Relaxed structures: Hf2Ni2SiGe3

In Hf2Ni2SiGe3, every Ni atom was replaced by Co, Ru or Pd. Each began in the structure of Hf2Ni2SiGe3, and the atoms and the lattice relaxed within its symmetry.

Hf2Ni2SiGe3 (Amm2), relaxed in PBEsol:
{"group": "Amm2", "cell": {"a": 4.014, "b": 3.592, "c": 16.825}, "sites": [["Ge", "2a", 0, 0, 0.258], ["Ge", "2a", 0, 0, 0.5366], ["Ge", "2b", 0.5, 0, 0.7429], ["Hf", "2a", 0, 0, 0.9053], ["Hf", "2b", 0.5, 0, 0.0931], ["Ni", "2a", 0, 0, 0.6679], ["Ni", "2b", 0.5, 0, 0.3346], ["Si", "2b", 0.5, 0, 0.4615]]}

Hf2Ni2SiGe3 (Amm2), relaxed in r2SCAN+rVV10:
{"group": "Amm2", "cell": {"a": 3.961, "b": 3.638, "c": 16.881}, "sites": [["Ge", "2a", 0, 0, 0.256], ["Ge", "2a", 0, 0, 0.5374], ["Ge", "2b", 0.5, 0, 0.7449], ["Hf", "2a", 0, 0, 0.9067], ["Hf", "2b", 0.5, 0, 0.0916], ["Ni", "2a", 0, 0, 0.6684], ["Ni", "2b", 0.5, 0, 0.3342], ["Si", "2b", 0.5, 0, 0.4607]]}

Hf2Ni2SiGe3 (Amm2), relaxed in HSE06:
{"group": "Amm2", "cell": {"a": 3.973, "b": 3.646, "c": 16.91}, "sites": [["Ge", "2a", 0, 0, 0.2558], ["Ge", "2a", 0, 0, 0.5373], ["Ge", "2b", 0.5, 0, 0.7451], ["Hf", "2a", 0, 0, 0.9056], ["Hf", "2b", 0.5, 0, 0.0928], ["Ni", "2a", 0, 0, 0.6682], ["Ni", "2b", 0.5, 0, 0.3345], ["Si", "2b", 0.5, 0, 0.4606]]}

Hf2Co2SiGe3 (Amm2), relaxed in PBEsol:
{"group": "Amm2", "cell": {"a": 4.077, "b": 3.75, "c": 15.834}, "sites": [["Co", "2a", 0, 0, 0.6754], ["Co", "2b", 0.5, 0, 0.3277], ["Ge", "2a", 0, 0, 0.2563], ["Ge", "2a", 0, 0, 0.5372], ["Ge", "2b", 0.5, 0, 0.745], ["Hf", "2a", 0, 0, 0.8967], ["Hf", "2b", 0.5, 0, 0.1008], ["Si", "2b", 0.5, 0, 0.4607]]}

Hf2Co2SiGe3 (Amm2), relaxed in r2SCAN+rVV10:
{"group": "Amm2", "cell": {"a": 4.071, "b": 3.779, "c": 15.78}, "sites": [["Co", "2a", 0, 0, 0.676], ["Co", "2b", 0.5, 0, 0.3272], ["Ge", "2a", 0, 0, 0.2554], ["Ge", "2a", 0, 0, 0.5375], ["Ge", "2b", 0.5, 0, 0.7459], ["Hf", "2a", 0, 0, 0.8961], ["Hf", "2b", 0.5, 0, 0.1014], ["Si", "2b", 0.5, 0, 0.4604]]}

Hf2Co2SiGe3 (Amm2), relaxed in HSE06:
{"group": "Amm2", "cell": {"a": 4.106, "b": 3.829, "c": 15.508}, "sites": [["Co", "2a", 0, 0, 0.6753], ["Co", "2b", 0.5, 0, 0.3215], ["Ge", "2a", 0, 0, 0.2538], ["Ge", "2b", 0.5, 0, 0.4623], ["Ge", "2b", 0.5, 0, 0.7449], ["Hf", "2a", 0, 0, 0.8975], ["Hf", "2b", 0.5, 0, 0.1047], ["Si", "2a", 0, 0, 0.5401]]}

Hf2Ru2SiGe3 (Amm2), relaxed in PBEsol:
{"group": "Amm2", "cell": {"a": 4.45, "b": 3.08, "c": 18.41}, "sites": [["Ge", "2a", 0, 0, 0.2688], ["Ge", "2a", 0, 0, 0.5319], ["Ge", "2b", 0.5, 0, 0.7319], ["Hf", "2a", 0, 0, 0.9056], ["Hf", "2b", 0.5, 0, 0.0931], ["Ru", "2a", 0, 0, 0.6619], ["Ru", "2b", 0.5, 0, 0.3404], ["Si", "2b", 0.5, 0, 0.4665]]}

Hf2Ru2SiGe3 (Amm2), relaxed in r2SCAN+rVV10:
{"group": "Amm2", "cell": {"a": 4.443, "b": 3.105, "c": 18.414}, "sites": [["Ge", "2a", 0, 0, 0.2676], ["Ge", "2b", 0.5, 0, 0.468], ["Ge", "2b", 0.5, 0, 0.7318], ["Hf", "2a", 0, 0, 0.9077], ["Hf", "2b", 0.5, 0, 0.0937], ["Ru", "2a", 0, 0, 0.6598], ["Ru", "2b", 0.5, 0, 0.3378], ["Si", "2a", 0, 0, 0.5336]]}

Hf2Ru2SiGe3 (Amm2), relaxed in HSE06:
{"group": "Amm2", "cell": {"a": 4.458, "b": 3.109, "c": 18.377}, "sites": [["Ge", "2a", 0, 0, 0.2681], ["Ge", "2a", 0, 0, 0.5323], ["Ge", "2b", 0.5, 0, 0.7325], ["Hf", "2a", 0, 0, 0.906], ["Hf", "2b", 0.5, 0, 0.0927], ["Ru", "2a", 0, 0, 0.6628], ["Ru", "2b", 0.5, 0, 0.3395], ["Si", "2b", 0.5, 0, 0.4659]]}

Hf2Pd2SiGe3 (Amm2), relaxed in PBEsol:
{"group": "Amm2", "cell": {"a": 4.157, "b": 3.526, "c": 18.29}, "sites": [["Ge", "2a", 0, 0, 0.2614], ["Ge", "2b", 0.5, 0, 0.4677], ["Ge", "2b", 0.5, 0, 0.7369], ["Hf", "2a", 0, 0, 0.9173], ["Hf", "2b", 0.5, 0, 0.0851], ["Pd", "2a", 0, 0, 0.659], ["Pd", "2b", 0.5, 0, 0.3385], ["Si", "2a", 0, 0, 0.534]]}

Hf2Pd2SiGe3 (Amm2), relaxed in r2SCAN+rVV10:
{"group": "Amm2", "cell": {"a": 4.012, "b": 3.644, "c": 18.555}, "sites": [["Ge", "2a", 0, 0, 0.2562], ["Ge", "2b", 0.5, 0, 0.4659], ["Ge", "2b", 0.5, 0, 0.742], ["Hf", "2a", 0, 0, 0.9219], ["Hf", "2b", 0.5, 0, 0.0806], ["Pd", "2a", 0, 0, 0.6593], ["Pd", "2b", 0.5, 0, 0.338], ["Si", "2a", 0, 0, 0.536]]}

Hf2Pd2SiGe3 (Amm2), relaxed in HSE06:
{"group": "Amm2", "cell": {"a": 4.046, "b": 3.652, "c": 18.499}, "sites": [["Ge", "2a", 0, 0, 0.2565], ["Ge", "2b", 0.5, 0, 0.4664], ["Ge", "2b", 0.5, 0, 0.7416], ["Hf", "2a", 0, 0, 0.9205], ["Hf", "2b", 0.5, 0, 0.0821], ["Pd", "2a", 0, 0, 0.6592], ["Pd", "2b", 0.5, 0, 0.3381], ["Si", "2a", 0, 0, 0.5356]]}

Hf2Ru2SiGe3 (Amm2), held on the lattice of Hf2Ni2SiGe3, relaxed in r2SCAN:
{"group": "Amm2", "cell": {"a": 3.964, "b": 3.657, "c": 16.933}, "sites": [["Ge", "2a", 0, 0, 0.2583], ["Ge", "2a", 0, 0, 0.5326], ["Ge", "2b", 0.5, 0, 0.7436], ["Hf", "2a", 0, 0, 0.9072], ["Hf", "2b", 0.5, 0, 0.09], ["Ru", "2a", 0, 0, 0.6668], ["Ru", "2b", 0.5, 0, 0.3362], ["Si", "2b", 0.5, 0, 0.4653]]}

Hf2Ru2SiGe3 (Amm2), held on the lattice of Hf2Ni2SiGe3, relaxed in PBEsol:
{"group": "Amm2", "cell": {"a": 4.015, "b": 3.592, "c": 16.823}, "sites": [["Ge", "2a", 0, 0, 0.2607], ["Ge", "2a", 0, 0, 0.5315], ["Ge", "2b", 0.5, 0, 0.741], ["Hf", "2a", 0, 0, 0.9059], ["Hf", "2b", 0.5, 0, 0.0914], ["Ru", "2a", 0, 0, 0.6666], ["Ru", "2b", 0.5, 0, 0.3362], ["Si", "2b", 0.5, 0, 0.4665]]}

Hf2Ru2SiGe3 (Amm2), held on the lattice of Hf2Ni2SiGe3, relaxed in r2SCAN+rVV10:
{"group": "Amm2", "cell": {"a": 3.956, "b": 3.641, "c": 16.891}, "sites": [["Ge", "2a", 0, 0, 0.2585], ["Ge", "2a", 0, 0, 0.5324], ["Ge", "2b", 0.5, 0, 0.7434], ["Hf", "2a", 0, 0, 0.907], ["Hf", "2b", 0.5, 0, 0.0903], ["Ru", "2a", 0, 0, 0.6667], ["Ru", "2b", 0.5, 0, 0.3363], ["Si", "2b", 0.5, 0, 0.4655]]}

Hf2Ru2SiGe3 (Amm2), held on the lattice of Hf2Ni2SiGe3, relaxed in HSE06:
{"group": "Amm2", "cell": {"a": 3.972, "b": 3.647, "c": 16.912}, "sites": [["Ge", "2a", 0, 0, 0.2584], ["Ge", "2a", 0, 0, 0.5326], ["Ge", "2b", 0.5, 0, 0.7435], ["Hf", "2a", 0, 0, 0.905], ["Hf", "2b", 0.5, 0, 0.0923], ["Ru", "2a", 0, 0, 0.667], ["Ru", "2b", 0.5, 0, 0.3361], ["Si", "2b", 0.5, 0, 0.4652]]}
